Relaxed structures from a DFT study of Ba on Si's site in Si2ON2 (Cmc21)

They can include metastable forms and reference structures, such as a clean host or a free molecule. Learned potentials proposed many of the starting structures, and made any amorphous part.

A periodic cell (BaN32O16Si31, charge -2), relaxed in DD-RSH-CAM:
80
Lattice="8.8846 -5.5009 0 -8.8846 -5.5009 0 0 -5.5009 -9.712" pbc="T T T"
Si -3.06 -12.915 -9.668
Si -1.551 -10.254 -9.654
Si -2.804 -7.513 -9.696
O -4.582 -12.463 -9.618
O 0.031 -10.014 -9.465
Si 6.933 -10.202 -9.422
N 2.726 -14.342 -8.968
N 2.046 -11.712 -9.003
N 2.539 -8.976 -9.001
N 1.705 -6.311 -9.029
N -2.017 -11.746 -8.905
N -2.454 -8.999 -8.896
N 5.894 -8.945 -8.894
N 6.725 -11.763 -8.799
O -0.651 -15.303 -8.655
Si -5.949 -9.093 -7.377
Si 1.496 -6.28 -7.419
Si -1.536 -11.876 -7.258
Si 1.633 -11.869 -7.335
Si 2.803 -9.04 -7.309
O 0.042 -12.154 -7.154
Si -2.834 -9.117 -7.212
Si 5.88 -9.065 -7.175
Si -1.601 -6.31 -7.202
O -4.386 -9.401 -6.956
O -0.049 -6.538 -6.927
O 4.333 -9.286 -6.831
N 2.531 -13.099 -6.556
N -6.876 -10.33 -6.592
N 1.93 -10.34 -6.585
N 2.409 -7.542 -6.581
N -2.423 -13.099 -6.461
N -1.904 -10.373 -6.466
N 6.727 -10.372 -6.418
N -2.42 -7.639 -6.433
Si 2.911 -7.432 -4.961
Si 1.648 -10.216 -4.894
Si -6.002 -7.501 -4.908
Si 1.608 -4.731 -4.948
Si -1.499 -10.188 -4.802
Si -2.846 -7.475 -4.795
Si 6.08 -7.411 -4.797
Si -1.564 -4.712 -4.838
O 4.496 -7.13 -4.687
O 0.023 -4.499 -4.704
O 0.073 -9.886 -4.606
O -4.426 -7.246 -4.603
N 1.948 -11.77 -4.222
N 2.61 -8.945 -4.223
N -6.409 -8.991 -4.138
N 6.579 -8.888 -4.053
N 2.008 -6.21 -4.143
N -1.923 -11.658 -3.993
N -2.392 -8.95 -3.996
N -1.982 -6.194 -4.026
Si 3.099 -9.09 -2.567
Si 1.632 -6.367 -2.485
Si -7.134 -6.282 -2.503
Si 2.84 -3.605 -2.465
Si -2.882 -9.105 -2.352
Si -1.555 -6.377 -2.381
Si -2.638 -3.536 -2.398
O 4.673 -9.074 -2.283
Si 7.421 -6.26 -2.321
O 0.129 -11.733 -2.204
O -4.458 -9.371 -2.244
O 0.036 -6.713 -2.229
N 2.451 -10.433 -1.954
N -6.487 -7.657 -1.719
N 2.533 -7.612 -1.749
N 1.96 -4.872 -1.706
N -2.465 -7.611 -1.584
N 6.756 -7.631 -1.563
N -1.902 -4.877 -1.619
N -2.034 -10.336 -1.479
Ba 0.626 -9.27 -0.773
Si 3.013 -7.453 -0.052
O 4.561 -7.06 -0.116
Si 1.628 -4.718 -0.02
Si 2.715 -1.867 -0.027

A periodic cell (BaN32O16Si31, charge +3, atomic moments summing to 0.7 μB), relaxed in r2SCAN:
80
Lattice="8.8846 -5.5009 0 -8.8846 -5.5009 0 0 -5.5009 -9.712" pbc="T T T"
Si -2.806 -13.003 -9.702
Si 1.488 -9.974 -9.658
O 4.383 -12.558 -9.621
Si 7.295 -10.437 -9.625
O -0.085 -9.765 -9.606
O -4.359 -12.603 -9.489
O -0.054 -15.903 -9.192
N -2.401 -14.504 -8.956
N -1.84 -11.765 -8.974
N 2.006 -11.499 -8.977
N -2.641 -9.047 -8.952
N 6.721 -11.831 -8.866
N -6.02 -10.202 -8.888
N 2.392 -8.717 -8.932
N -6.531 -11.344 -8.762
Si -1.499 -11.875 -7.275
Si 1.696 -11.793 -7.291
Si 6.06 -9.123 -7.282
Si 2.882 -8.987 -7.278
Si -1.632 -6.422 -7.262
O 0.114 -12.213 -7.2
Si -5.972 -9.263 -7.187
Si -2.857 -9.172 -7.247
Si 1.467 -6.281 -7.176
O 4.45 -9.334 -7.131
O -0.039 -6.794 -7.115
O -4.42 -9.569 -6.931
N 2.575 -13.134 -6.644
N 1.993 -10.28 -6.55
N -2.413 -13.121 -6.526
N -1.861 -10.376 -6.53
N 6.926 -10.396 -6.511
N -2.51 -7.674 -6.489
N 2.506 -7.484 -6.525
N 1.782 -4.772 -6.449
Si 1.61 -10.149 -4.874
Si -5.997 -7.447 -4.901
Si 2.907 -7.362 -4.862
Si 6.033 -7.442 -4.862
Si -1.519 -10.226 -4.842
Si -2.866 -7.514 -4.831
Si -1.64 -4.714 -4.838
Si 1.472 -4.609 -4.793
O 0.043 -9.849 -4.595
O -4.439 -7.185 -4.592
O 4.469 -7.028 -4.631
O -0.085 -4.337 -4.489
N 1.951 -11.697 -4.186
N -1.896 -11.738 -4.099
N -2.459 -9.008 -4.069
N 6.288 -8.982 -4.117
N -6.416 -8.919 -4.059
N 2.527 -8.884 -4.125
N -1.967 -6.242 -4.1
N 1.924 -6.133 -4.138
Si 2.887 -9.043 -2.452
Si -7.346 -6.33 -2.503
Si 1.536 -6.288 -2.534
Si -2.763 -9.164 -2.396
Si 7.343 -6.421 -2.428
Si -1.626 -6.333 -2.446
Si -2.917 -3.613 -2.443
Si 2.982 -3.516 -2.426
O -0.004 -6.513 -2.164
O 0.023 -1.295 -2.242
O -4.365 -9.367 -2.127
O 4.403 -9.389 -2.1
N 1.785 -10.222 -1.881
N 6.396 -7.643 -1.667
N -6.351 -7.501 -1.678
N 2.478 -7.484 -1.736
N -2.053 -4.88 -1.675
N -1.89 -10.424 -1.625
N -2.338 -7.666 -1.633
N 2.223 -4.92 -1.533
Si 3.071 -6.452 -0.521
Ba 0.368 -8.203 -0.072
Si -5.917 -7.327 -0.046
Si -1.662 -4.714 -0.022
Si -2.93 -2.036 -0.016

A periodic cell (BaN32O16Si31, charge +1, atomic moments summing to 2.2 μB), relaxed in r2SCAN:
80
Lattice="8.8846 -5.5009 0 -8.8846 -5.5009 0 0 -5.5009 -9.712" pbc="T T T"
Si 3.043 -12.868 -9.709
Si 6.997 -10.364 -9.654
O 4.577 -12.427 -9.603
O -4.432 -12.502 -9.515
O 0.006 -9.894 -9.462
O -0.347 -15.963 -9.148
N 2.696 -14.318 -8.964
N -1.87 -11.798 -8.973
N -6.942 -11.732 -8.976
N 2.01 -11.653 -8.978
N -2.545 -9.073 -8.952
N 6.257 -8.987 -8.957
N 2.524 -8.911 -8.973
N -2.069 -6.359 -8.865
Si -1.523 -11.888 -7.274
Si 1.646 -11.811 -7.282
Si -5.947 -9.049 -7.335
Si 2.851 -9.035 -7.276
Si 1.586 -6.274 -7.304
Si -2.856 -9.157 -7.25
Si 5.978 -9.118 -7.243
Si -1.54 -6.393 -7.222
O 0.065 -12.247 -7.147
O 4.41 -9.411 -6.989
O 0.033 -6.702 -7.027
O -4.409 -9.462 -6.936
N -6.936 -10.261 -6.579
N -2.458 -13.118 -6.523
N 2.573 -13.031 -6.526
N -1.878 -10.381 -6.528
N 6.915 -10.374 -6.529
N 1.911 -10.28 -6.539
N -2.463 -7.648 -6.502
N 2.521 -7.522 -6.533
Si -5.985 -7.394 -4.853
Si 2.903 -7.391 -4.875
Si -1.553 -4.709 -4.869
Si 1.596 -4.633 -4.905
Si -1.537 -10.217 -4.845
Si 1.59 -10.149 -4.845
Si -2.859 -7.476 -4.843
Si 6.04 -7.458 -4.848
O 0.015 -9.838 -4.567
O -4.409 -7.1 -4.566
O 4.48 -7.1 -4.608
O 0.012 -4.355 -4.646
N -1.908 -11.729 -4.097
N 1.953 -11.664 -4.109
N -2.491 -8.992 -4.091
N 6.388 -8.987 -4.114
N -6.383 -8.903 -4.119
N 2.527 -8.897 -4.109
N -1.905 -6.233 -4.119
N 1.996 -6.132 -4.134
Si -1.543 -6.368 -2.463
Si 1.658 -6.26 -2.475
Si 2.859 -3.521 -2.453
Si -2.888 -9.133 -2.435
Si 2.916 -9.038 -2.429
Si 7.333 -6.397 -2.427
Si -7.318 -6.285 -2.416
Si -2.845 -3.655 -2.448
O 0.013 -12.177 -2.195
O -4.462 -9.357 -2.163
O 4.464 -9.425 -2.154
O 0.064 -6.651 -2.229
N 1.818 -10.194 -1.824
N 6.474 -7.682 -1.675
N -2.4 -7.647 -1.659
N -6.366 -7.516 -1.689
N 2.568 -7.497 -1.683
N -1.936 -4.897 -1.676
N 1.939 -4.76 -1.694
N -2.039 -10.415 -1.64
Ba 0.31 -8.344 -0.207
Si -2.909 -7.449 -0.016
Si -1.557 -4.756 -0.005
Si 1.596 -4.646 -0.015
Si -2.853 -2.099 -0.036
Si 2.896 -1.897 -0.027
